Relaxed structures: Sr2Cu4AlGe3

One point defect at a time was put into Sr2Cu4AlGe3: Cu vacancy (site 2 of 3); Ge vacancy (4-fold site). The perfect cell has 30 atoms. Its lattice was held, and the atoms relaxed.

Sr2Cu4AlGe3 (P-4m2), relaxed in r2SCAN:
{"group": "P-4m2", "cell": {"a": 4.194, "c": 10.431}, "sites": [["Al", "1c", 0.5, 0.5, 0.5], ["Cu", "1a", 0, 0, 0], ["Cu", "1b", 0.5, 0.5, 0], ["Cu", "2g", 0, 0.5, 0.3673], ["Ge", "1d", 0, 0, 0.5], ["Ge", "2g", 0, 0.5, 0.1261], ["Sr", "2g", 0, 0.5, 0.7573]]}

Sr2Cu4AlGe3 (P-4m2), relaxed in PBEsol:
{"group": "P-4m2", "cell": {"a": 4.159, "c": 10.357}, "sites": [["Al", "1c", 0.5, 0.5, 0.5], ["Cu", "1a", 0, 0, 0], ["Cu", "1b", 0.5, 0.5, 0], ["Cu", "2g", 0, 0.5, 0.3661], ["Ge", "1d", 0, 0, 0.5], ["Ge", "2g", 0, 0.5, 0.1268], ["Sr", "2g", 0, 0.5, 0.7571]]}

A neutral Cu vacancy (site 2 of 3) in Sr2Cu4AlGe3 (P-4m2), 30-atom cell, relaxed in r2SCAN:
{"group": "C222", "cell": {"a": 5.932, "b": 17.795, "c": 10.431}, "sites": [["Al", "2c", 0, 0.5, 0.5], ["Al", "4h", 0, 0.1618, 0.5], ["Cu", "2a", 0, 0, 0], ["Cu", "4g", 0, 0.1734, 0], ["Cu", "4g", 0, 0.3294, 0], ["Cu", "4k", 0.25, 0.25, 0.3741], ["Cu", "8l", 0.2498, 0.082, 0.6385], ["Ge", "2d", 0, 0, 0.5], ["Ge", "4h", 0, 0.3366, 0.5], ["Ge", "4k", 0.25, 0.25, 0.1328], ["Ge", "8l", 0.2446, 0.0864, 0.8827], ["Sr", "4k", 0.25, 0.25, 0.7512], ["Sr", "8l", 0.2455, 0.4183, 0.2351]]}

A neutral Cu vacancy (site 2 of 3) in Sr2Cu4AlGe3 (P-4m2), 30-atom cell, relaxed in PBEsol:
{"group": "C222", "cell": {"a": 5.882, "b": 17.646, "c": 10.357}, "sites": [["Al", "2c", 0, 0.5, 0.5], ["Al", "4h", 0, 0.1621, 0.5], ["Cu", "2a", 0, 0, 0], ["Cu", "4g", 0, 0.173, 0], ["Cu", "4g", 0, 0.3286, 0], ["Cu", "4k", 0.25, 0.25, 0.3729], ["Cu", "8l", 0.2495, 0.4181, 0.6401], ["Ge", "2d", 0, 0, 0.5], ["Ge", "4h", 0, 0.3365, 0.5], ["Ge", "4k", 0.25, 0.25, 0.1341], ["Ge", "8l", 0.2488, 0.0855, 0.8834], ["Sr", "4k", 0.25, 0.25, 0.7514], ["Sr", "8l", 0.2475, 0.418, 0.2359]]}

A neutral Ge vacancy (4-fold site) in Sr2Cu4AlGe3 (P-4m2), 30-atom cell, relaxed in r2SCAN:
{"group": "C222", "cell": {"a": 5.932, "b": 17.795, "c": 10.431}, "sites": [["Al", "2c", 0, 0.5, 0.5], ["Al", "4h", 0, 0.1705, 0.5], ["Cu", "2a", 0, 0, 0], ["Cu", "2b", 0, 0.5, 0], ["Cu", "4g", 0, 0.1621, 0], ["Cu", "4g", 0, 0.3381, 0], ["Cu", "4k", 0.25, 0.25, 0.3593], ["Cu", "8l", 0.2408, 0.4112, 0.6298], ["Ge", "4h", 0, 0.327, 0.5], ["Ge", "4k", 0.25, 0.25, 0.1183], ["Ge", "8l", 0.2499, 0.419, 0.8705], ["Sr", "4k", 0.25, 0.25, 0.7642], ["Sr", "8l", 0.2473, 0.0831, 0.248]]}

A neutral Ge vacancy (4-fold site) in Sr2Cu4AlGe3 (P-4m2), 30-atom cell, relaxed in PBEsol:
{"group": "C222", "cell": {"a": 5.882, "b": 17.646, "c": 10.357}, "sites": [["Al", "2c", 0, 0.5, 0.5], ["Al", "4h", 0, 0.1697, 0.5], ["Cu", "2a", 0, 0, 0], ["Cu", "2b", 0, 0.5, 0], ["Cu", "4g", 0, 0.1619, 0], ["Cu", "4g", 0, 0.3383, 0], ["Cu", "4k", 0.25, 0.25, 0.3586], ["Cu", "8l", 0.2424, 0.412, 0.6307], ["Ge", "4h", 0, 0.3277, 0.5], ["Ge", "4k", 0.25, 0.25, 0.1187], ["Ge", "8l", 0.25, 0.4191, 0.8697], ["Sr", "4k", 0.25, 0.25, 0.7636], ["Sr", "8l", 0.2477, 0.0832, 0.2478]]}
